Cubic Sc2NiAg from first principles

The starting structure is a calculated one from the Alexandria database (agm002184019).

Our DFT code relaxed the cell in r2SCAN, with our DFT code's soft PAW datasets, plane waves to 500 eV, Gaussian smearing of 0.1 eV. That geometry also served for the hybrid HSE06 (our DFT code) and PBEsol+SOC (VASP). A copy was also relaxed with PBEsol (our DFT code).

Computing times, on virtual CPUs of a shared AMD EPYC server
Method | k-points | One run
r2SCAN (our DFT code) | 11×11×11 | 26 s on 1 CPU
r2SCAN (GPAW) | 11×11×11 | not given
PBEsol (our DFT code) | 11×11×11 | 18 s on 1 CPU
PBEsol+SOC (VASP) | 11×11×11 | not given
SCAN (VASP) | 11×11×11 | not given
OFR2 (VASP) | 11×11×11 | not given
HSE06 (our DFT code) | 9×9×9 | 25 s on 6 CPUs
RPA@r2SCAN (VASP) | n/a | not given
PBEsol+DMFT (w2dynamics) | 16×16×16 | not given
One run is the wall time to compute the 4-atom cell from scratch, at fixed geometry with those k-points, plus any analysis of its bands, orbitals and charges, which differs between methods. The RPA's time for a cell covers about twenty starts of its program, on the primitive cell and several k-meshes, which count as one run. DMFT's k-points and times are for primitive cells, which can have fewer atoms, and one run covers its bands and all the iterations of its loop.

The properties listed below are for a state with no moment on Ni. The Fermi velocity is from interpolated bands, which at times puts it 10 to 20% too low. HSE06 tends to make a metal's bands too wide and its moments too large, so a GGA is often nearer to measurement. The density of states is a broadened average over interpolated bands, and can be 20% or more from the value at the Fermi level itself.

Property | Method and value
Formation energy (eV/atom) | r2SCAN gives −0.328, PBEsol gives −0.348
Volume per atom (Å³) | r2SCAN gives 17.77, PBEsol gives 17.32
Bulk modulus (GPa) | PBEsol gives 105
Density of states at E_F (states/eV per atom) | r2SCAN gives 0.72, HSE06 gives 0.62, PBEsol gives 0.76, PBEsol+SOC gives 0.78
Shear modulus (GPa) | PBEsol gives 34
Debye temperature from elasticity (K) | PBEsol gives 304
Highest phonon at Γ (cm⁻¹) | PBEsol gives 240
Mean Fermi velocity (10⁵ m/s) | r2SCAN gives 5.1, HSE06 gives 6.1, PBEsol gives 4.8

It has no band gap in r2SCAN. It has none in HSE06 either. Dynamical mean-field theory (PBEsol+DMFT in w2dynamics; U = 8.5 eV and J = 0.93 eV on Ni d) describes the paramagnet at 600 K. Such results depend on U and J. The paramagnet is a Fermi liquid. It has a mass enhancement of 1.1 and no large unscreened d moment.

At 0 K, PBEsol finds no imaginary vibration at the zone centre. The RPA's numerical error is about 5 meV per atom in a crystal with a clear gap and 15 in one without, or at times three times that, so it doesn't resolve smaller differences. Its formation energies count from magnetic elements whose own energies can be 0.1 to 0.2 eV per atom off. In RPA@r2SCAN (VASP), at the r2SCAN geometry, this crystal's formation energy from the elements is −0.324 eV/atom.

The crystal is cubic (Fm-3m). Its primitive cell in extended XYZ format, in Å:
4
Lattice="0 3.288 3.288 3.288 0 3.288 3.288 3.288 0" pbc="T T T"
Sc 1.644 1.644 1.644
Sc 4.932 4.932 4.932
Ni 0 0 0
Ag 3.288 3.288 3.288